Ag4HgGe2Te7 (Cc)

Ag4HgGe2Te7 was built from Ag4HgGe2S7 (Cc) by replacing S by Te.

Method
Structure relaxed by r2SCAN in the program VASP. Also run on that structure: G0W0@r2SCAN (VASP). Relaxed separately: PBEsol (VASP).

Computing times, on virtual CPUs of a shared Intel Xeon server
Method | k-points | One run
r2SCAN (VASP) | 3×3×2 | not given
r2SCAN (GPAW) | 3×3×2 | 56 min on 8 CPUs
PBEsol (VASP) | 3×3×2 | not given
B1WC (VASP) | 2×2×1 | not given
HSE06 (VASP) | 2×2×1 | not given
G0W0@r2SCAN (VASP) | 2×2×1 | not given
One run is the wall time to compute the 28-atom cell from scratch, at fixed geometry with those k-points, plus any analysis of its bands, orbitals and charges, which differs between methods.

The G0W0@r2SCAN gap is rough, as its basis and k-mesh aren't fully converged. Spin-orbit coupling is left out of the properties listed below, though the crystal holds Hg and Te.

Structure
Monoclinic, Cc (No. 9), with a = 19.813 Å, b = 7.699 Å, c = 11.656 Å, β = 92.9°
Te 4a (0.0405, 0.677, 0.3126), 4a (0.1069, 0.146, 0.1502), 4a (0.1616, 0.667, 0.0197), 4a (0.2449, 0.160, 0.8624), 4a (0.3106, 0.351, 0.2412), 4a (0.3895, 0.168, 0.5947), 4a (0.4483, 0.693, 0.4307)
Ge 4a (0.1379, 0.169, 0.7062), 4a (0.3483, 0.673, 0.2757)
Ag 4a (0.4928, 0.632, 0.0009), 4a (0.0640, 0.320, 0.3358), 4a (0.2126, 0.339, 0.0623), 4a (0.2771, 0.183, 0.4472)
Hg 4a (0.4264, 0.189, 0.1598)

Properties
Property | r2SCAN | G0W0@r2SCAN | PBEsol
Band gap (eV) | 0.22 | 0.56 | 0.00
Formation energy (eV/atom) | −0.114 | n/a | −0.040
Volume per atom (Å³) | 31.71 | n/a | 30.69

The r2SCAN gap is so narrow that the bands may be crossed or inverted.

Stability
At 0 K, the machine-learned potential MACE-MPA-0+D3(BJ) finds no imaginary vibration at the zone centre.